SnAl2SiO6 (R3)

SnAl2SiO6 was derived from CdIn2GeO6 (R3; itself made from BiAlO3 by substitution) by replacing Cd by Sn, then replacing In by Al, then replacing Ge by Si.

How was it computed?
Structure relaxed by PBEsol in the program VASP. Also run on that structure: the hybrid HSE06@PBE (GPAW). Relaxed separately: the machine-learned potential MACE-MPA-0.

Computing times, on virtual CPUs of a shared server
Method | k-points | One run
PBEsol (VASP) | 6×6×6 | not given
mBJ (VASP) | 6×6×6 | not given
HSE06@PBE (GPAW) | 4×4×4 | 3.8 min on 4 CPUs
MACE-MPA-0 | n/a | under 1 s on 1 CPU
One run is the wall time to compute the 10-atom cell from scratch, at fixed geometry with those k-points, plus any analysis of its bands, orbitals and charges, which differs between methods.

In PBEsol, the valence edge lies off the points of symmetry and was only roughly located, which at times puts the hole mass 10% or more off.

Where are the atoms?
The crystal is trigonal (R3). Its primitive cell in POSCAR format:
SnAl2SiO6
1.0
0 2.8933 -4.5403
2.5057 -1.4467 -4.5403
-2.5057 -1.4467 -4.5403
O Si Sn Al
6 1 1 2
Direct
0.7578 0.4557 0.1045
0.719 0.8345 0.3145
0.4557 0.1045 0.7578
0.3145 0.719 0.8345
0.8345 0.3145 0.719
0.1045 0.7578 0.4557
0.7106 0.7106 0.7106
0.2572 0.2572 0.2572
0.0277 0.0277 0.0277
0.5114 0.5114 0.5114

What does the calculation predict?
Property | Method and value
Band gap (eV) | PBEsol gives 2.01, HSE06@PBE gives 3.03
Formation energy (eV/atom) | PBEsol gives −2.425, MACE-MPA-0 gives −2.420
Volume per atom (Å³) | PBEsol gives 9.87, MACE-MPA-0 gives 10.21
Bulk modulus (GPa) | MACE-MPA-0 gives 173
Harmonic-mean electron mass (m_e) | PBEsol gives 0.686
Harmonic-mean hole mass (m_e) | PBEsol gives 1.72

In PBEsol the gap is indirect; the valence edge is mainly O p and Sn s.

What is known of its stability?
At 0 K, MACE-MPA-0 finds no imaginary vibration in a supercell of 80 atoms.